Cubic Zr6Al2BC from first principles

This crystal was built from Zr3AlC (Pm-3m) by making a 1 + 1 superlattice of C and B (111) planes (on the ordered crystal's own axes).

How was it computed?
The geometry is from r2SCAN (VASP, 520 eV cutoff) under symmetry constraints. Single-point runs followed with the hybrid HSE06 (VASP). Values from PBEsol (GPAW) and the machine-learned potential PET-OMat-S follow a separate relaxation.

Computing times, on virtual CPUs of a shared Intel Xeon server
Method | k-points | One run
r2SCAN (VASP) | 7×7×7 | not given
r2SCAN (GPAW) | 7×7×7 | 4.2 min on 4 CPUs
PBEsol (GPAW) | 7×7×7 | 3.2 min on 2 CPUs
OFR2 (VASP) | 7×7×7 | not given
TPSS (VASP) | 7×7×7 | not given
HSE06 (VASP) | 6×6×6 | not given
PET-OMat-S | n/a | under 1 s on 1 CPU
One run is the wall time to compute the 10-atom cell from scratch, at fixed geometry with those k-points, plus any analysis of its bands, orbitals and charges, which differs between methods. HSE06 (VASP) takes its exact exchange from every second k-point along each axis.

The formation energy's elemental references include diamond-cubic C. HSE06 tends to make a metal's bands too wide and its moments too large, so a GGA is often nearer to measurement. The density of states is a broadened average over interpolated bands, and can be 20% or more from the value at the Fermi level itself. A review of the runs doubts the density of states, as the average over energy may be far from the value at the Fermi level itself, and can even change the other way.

Where are the atoms?
The crystal is cubic (Fm-3m). Its primitive cell in extended XYZ format, in Å:
10
Lattice="6.4557 0 0 -3.2279 5.5908 0 3.2279 1.8636 5.2711" pbc="T T T"
B 3.228 1.864 1.318
C 3.228 5.591 3.953
Al 0 0 0
Al 0 3.727 2.636
Zr 4.828 4.667 5.26
Zr 1.628 6.515 2.647
Zr 3.228 7.439 5.26
Zr 3.228 3.743 2.647
Zr 1.628 4.667 5.26
Zr 4.828 6.515 2.647

What does the calculation predict?
Property | r2SCAN | HSE06 | PBEsol | PET-OMat-S
Formation energy (eV/atom) | −0.536 | n/a | −0.482 | −0.476
Volume per atom (Å³) | 19.02 | n/a | 18.52 | 19.06
Bulk modulus (GPa) | n/a | n/a | n/a | 125
Density of states within 0.4 eV of E_F (states/eV per atom) | 0.45 | 0.37 | 0.48 | n/a

It has no band gap in r2SCAN, and the states at the Fermi level are mainly Zr d. It has none in HSE06 either.

What is known of its stability?
At 0 K, PET-OMat-S finds it unstable, with imaginary vibration in a supercell of 80 atoms (down to 27i cm⁻¹).